Relaxed structures: Cu2TlInS4

In Cu2TlInS4, one In atom in 4 was replaced by Ti or Cd. All runs used one cell of 32 atoms, in which the atoms and the lattice relaxed.

Cu2TlInS4 (I-4), relaxed in PBEsol (Quantum ESPRESSO):
{"group": "I-4", "cell": {"a": 5.53, "c": 11.093}, "sites": [["Cu", "2b", 0, 0, 0.5], ["Cu", "2d", 0, 0.5, 0.75], ["In", "2c", 0, 0.5, 0.25], ["S", "8g", 0.2092, 0.2428, 0.6281], ["Tl", "2a", 0, 0, 0]]}

Cu2TlInS4 (I-4), relaxed in r2SCAN-L (VASP):
{"group": "I-4", "cell": {"a": 5.594, "c": 11.246}, "sites": [["Cu", "2b", 0, 0, 0.5], ["Cu", "2d", 0, 0.5, 0.75], ["In", "2c", 0, 0.5, 0.25], ["S", "8g", 0.2119, 0.2413, 0.6288], ["Tl", "2a", 0, 0, 0]]}

Ti substituting for In in Cu2TlInS4 (I-4), 1 in 4, relaxed in r2SCAN (VASP):
{"group": "I-4", "cell": {"a": 7.882, "c": 22.258}, "sites": [["Cu", "4e", 0, 0, 0.2528], ["Cu", "4f", 0, 0.5, 0.0002], ["Cu", "8g", 0.2453, 0.7541, 0.8768], ["In", "2b", 0, 0, 0.5], ["In", "2c", 0, 0.5, 0.25], ["In", "2d", 0, 0.5, 0.75], ["S", "8g", 0.024, 0.2647, 0.5601], ["S", "8g", 0.0244, 0.2487, 0.0553], ["S", "8g", 0.026, 0.7674, 0.8095], ["S", "8g", 0.0287, 0.7615, 0.3125], ["Ti", "2a", 0, 0, 0], ["Tl", "8g", 0.2483, 0.2491, 0.8747]]}

Ti substituting for In in Cu2TlInS4 (I-4), 1 in 4, relaxed in PBEsol (Quantum ESPRESSO):
{"group": "I-4", "cell": {"a": 7.816, "c": 22.024}, "sites": [["Cu", "4e", 0, 0, 0.2534], ["Cu", "4f", 0, 0.5, 0.0006], ["Cu", "8g", 0.2446, 0.7544, 0.8769], ["In", "2b", 0, 0, 0.5], ["In", "2c", 0, 0.5, 0.25], ["In", "2d", 0, 0.5, 0.75], ["S", "8g", 0.0251, 0.2669, 0.5602], ["S", "8g", 0.0261, 0.2503, 0.055], ["S", "8g", 0.0272, 0.7699, 0.8094], ["S", "8g", 0.03, 0.7631, 0.3129], ["Ti", "2a", 0, 0, 0], ["Tl", "8g", 0.2479, 0.2482, 0.8749]]}

Ti substituting for In in Cu2TlInS4 (I-4), 1 in 4, relaxed in r2SCAN-L (VASP):
{"group": "I-4", "cell": {"a": 7.912, "c": 22.337}, "sites": [["Cu", "4e", 0, 0, 0.2532], ["Cu", "4f", 0, 0.5, 0.5], ["Cu", "8g", 0.2449, 0.7541, 0.8769], ["In", "2b", 0, 0, 0.5], ["In", "2c", 0, 0.5, 0.25], ["In", "2d", 0, 0.5, 0.75], ["S", "8g", 0.0249, 0.2645, 0.5598], ["S", "8g", 0.0258, 0.2477, 0.0546], ["S", "8g", 0.0274, 0.7677, 0.8091], ["S", "8g", 0.0299, 0.7611, 0.3124], ["Ti", "2a", 0, 0, 0], ["Tl", "8g", 0.2479, 0.2487, 0.8747]]}

Cd substituting for In in Cu2TlInS4 (I-4), 1 in 4, relaxed in r2SCAN (VASP):
{"group": "I-4", "cell": {"a": 7.859, "c": 22.458}, "sites": [["Cd", "2a", 0, 0, 0], ["Cu", "4e", 0, 0, 0.2483], ["Cu", "4f", 0, 0.5, 0.0005], ["Cu", "8g", 0.2468, 0.7507, 0.3746], ["In", "2b", 0, 0, 0.5], ["In", "2c", 0, 0.5, 0.25], ["In", "2d", 0, 0.5, 0.75], ["S", "8g", 0.0202, 0.7672, 0.3099], ["S", "8g", 0.0212, 0.2651, 0.5612], ["S", "8g", 0.0219, 0.7636, 0.8118], ["S", "8g", 0.0265, 0.2693, 0.0617], ["Tl", "8g", 0.2431, 0.7486, 0.1233]]}

Cd substituting for In in Cu2TlInS4 (I-4), 1 in 4, relaxed in PBEsol (Quantum ESPRESSO):
{"group": "I-4", "cell": {"a": 7.794, "c": 22.274}, "sites": [["Cd", "2a", 0, 0, 0], ["Cu", "4e", 0, 0, 0.2485], ["Cu", "4f", 0, 0.5, 0.0004], ["Cu", "8g", 0.247, 0.7509, 0.3745], ["In", "2b", 0, 0, 0.5], ["In", "2c", 0, 0.5, 0.25], ["In", "2d", 0, 0.5, 0.75], ["S", "8g", 0.0221, 0.7692, 0.3101], ["S", "8g", 0.0233, 0.2674, 0.5612], ["S", "8g", 0.0239, 0.7659, 0.8118], ["S", "8g", 0.0283, 0.27, 0.0613], ["Tl", "8g", 0.2434, 0.7488, 0.1233]]}

Cd substituting for In in Cu2TlInS4 (I-4), 1 in 4, relaxed in r2SCAN-L (VASP):
{"group": "I-4", "cell": {"a": 7.886, "c": 22.584}, "sites": [["Cd", "2a", 0, 0, 0], ["Cu", "4e", 0, 0, 0.2482], ["Cu", "4f", 0, 0.5, 0.0003], ["Cu", "8g", 0.247, 0.7505, 0.3747], ["In", "2b", 0, 0, 0.5], ["In", "2c", 0, 0.5, 0.25], ["In", "2d", 0, 0.5, 0.75], ["S", "8g", 0.0216, 0.7673, 0.3096], ["S", "8g", 0.0224, 0.2651, 0.561], ["S", "8g", 0.0231, 0.7636, 0.8116], ["S", "8g", 0.0277, 0.2696, 0.0614], ["Tl", "8g", 0.2431, 0.7484, 0.1233]]}
